Monoclinic Sb4Se4TeS from first principles

Sb4Se4TeS was derived from Sb2Se2Te (R-3m) by replacing 50% of the Te by S in an ordered pattern.

Our DFT code relaxed the cell in r2SCAN+D3(BJ), with our DFT code's soft PAW datasets, plane waves to 500 eV, Gaussian smearing of 0.02 eV. That geometry also served for G0W0@r2SCAN (VASP).

Computing times, on virtual CPUs of a shared AMD EPYC server
Method | k-points | One run
r2SCAN+D3(BJ) (our DFT code) | 6×4×3 | 91 s on 1 CPU
r2SCAN+D3(BJ) (VASP) | 6×4×3 | not given
SCAN+rVV10 (VASP) | 6×4×3 | not given
r2SCAN+rVV10 (our DFT code) | 6×4×3 | 43 s on 1 CPU
HISS (our DFT code) | 4×2×2 | 97 s on 1 CPU
HSE06+D3(BJ) (VASP) | 4×3×2 | not given
G0W0@r2SCAN (VASP) | 4×2×2 | not given
evGW0@r2SCAN (VASP) | 3×2×1 | not given
One run is the wall time to compute the 10-atom cell from scratch, at fixed geometry with those k-points, plus any analysis of its bands, orbitals and charges, which differs between methods. Semilocal runs correct the energies, forces and stresses of HSE06+D3(BJ) (VASP) for a coarse k-mesh, and a single run's time leaves them out.

The G0W0@r2SCAN gap is rough, as its basis and k-mesh aren't fully converged. Spin-orbit coupling is left out of the properties listed below, though the crystal holds Sb and Te. The formation energy's elemental references include the S8 molecule.

Method | Band gap (eV) | Formation energy (eV/atom) | Volume per atom (Å³)
r2SCAN+D3(BJ) | 0.27 | −0.226 | 27.51
G0W0@r2SCAN | 0.36 | n/a | n/a

The r2SCAN+D3(BJ) gap is so narrow that the bands may be crossed or inverted. The self-consistent evGW0@r2SCAN in the program VASP gives a band gap of 0.28 eV. The machine-learned potential PET-OMAD-S+D3(BJ) disagrees on the volume per atom, giving 25.09 Å³. Local-orbital LDA in the program CP2K disagrees on the band gap, giving 0.00 eV.

At 0 K, r2SCAN+D3(BJ) finds it unstable, with imaginary vibration at the zone centre (down to 26i cm⁻¹), though local-orbital LDA in the program CP2K finds no imaginary vibration at the zone centre. Its r2SCAN+D3(BJ) energy of mixing from Sb2Se2Te and Sb2Se2S in the R-3m structure is +19 meV/atom.

data_Sb4Se4TeS
_symmetry_space_group_name_H-M 'P2/m'
_symmetry_Int_Tables_number 10
_cell_length_a 6.971
_cell_length_b 4.043
_cell_length_c 10.01
_cell_angle_alpha 90
_cell_angle_beta 102.83
_cell_angle_gamma 90
loop_
_atom_site_label
_atom_site_fract_x
_atom_site_fract_y
_atom_site_fract_z
Se1 0.2135 0 0.6567
Se2 0.2851 0.5 0.3663
Sb1 0.0902 0.5 0.8139
Sb2 0.3977 0 0.2081
S1 0 0 0
Te1 0.5 0.5 0